Triclinic RuAl7 from first principles

This crystal was derived from AgAl7 (P-1) by replacing Ag by Ru.

Method
Our DFT code relaxed the cell in r2SCAN, with our DFT code's soft PAW datasets, plane waves to 500 eV, Gaussian smearing of 0.1 eV. A copy was also relaxed with PBEsol (our DFT code).

Computing times, on virtual CPUs of a shared AMD EPYC server
Method | k-points | One run
r2SCAN (our DFT code) | 8×7×7 | 82 s on 1 CPU
PBEsol (our DFT code) | 8×7×7 | 52 s on 1 CPU
SCAN (VASP) | 8×7×7 | not given
TM (VASP) | 8×7×7 | not given
HSE06 (our DFT code) | 7×6×6 | 86 s on 2 CPUs
HISS (our DFT code) | 7×6×6 | 1.7 min on 2 CPUs
One run is the wall time to compute the 8-atom cell from scratch, at fixed geometry with those k-points, plus any analysis of its bands, orbitals and charges, which differs between methods.

The resistivity is only the part that phonons cause in a perfect, ordered crystal, by the Boltzmann equation with harmonic phonons and no thermal expansion. In tests, half of 74 compounds measured 1.1 to 2 times r2SCAN's value, or 1.2 to 2.1 times PBEsol's, in part from their defects. A quarter measured more, carbides often several times as much, and a few about a third less than was computed. The mean over directions is the inverse of the mean conductivity, and is near a polycrystal's value.

Structure
The crystal is triclinic (P-1). Its primitive cell in extended XYZ format, in Å:
8
Lattice="4.8871 0.0312 -0.0329 -0.8073 4.6858 -0.0174 -1.5615 -0.3378 5.2553" pbc="T T T"
Al -0.781 -0.169 2.628
Al -1.541 2.082 3.977
Al 4.059 2.298 1.228
Al 1.651 3.544 0.632
Al 0.867 0.835 4.573
Al 1.554 1.071 1.903
Al 0.964 3.308 3.302
Ru 0 0 0

Properties
Property | r2SCAN | PBEsol
Formation energy (eV/atom) | −0.222 | −0.196
Volume per atom (Å³) | 15.03 | 15.09
Resistivity from phonons at 300 K (mean over directions), in μΩ cm | 29.06 | 32.20
Bulk modulus (GPa) | n/a | 115

It has no band gap in r2SCAN, and the states at the Fermi level are mainly Al p, Ru d and Al s. It has none in HSE06 or HISS either.

Stability
At 0 K, r2SCAN finds no imaginary vibration in a supercell of 96 atoms.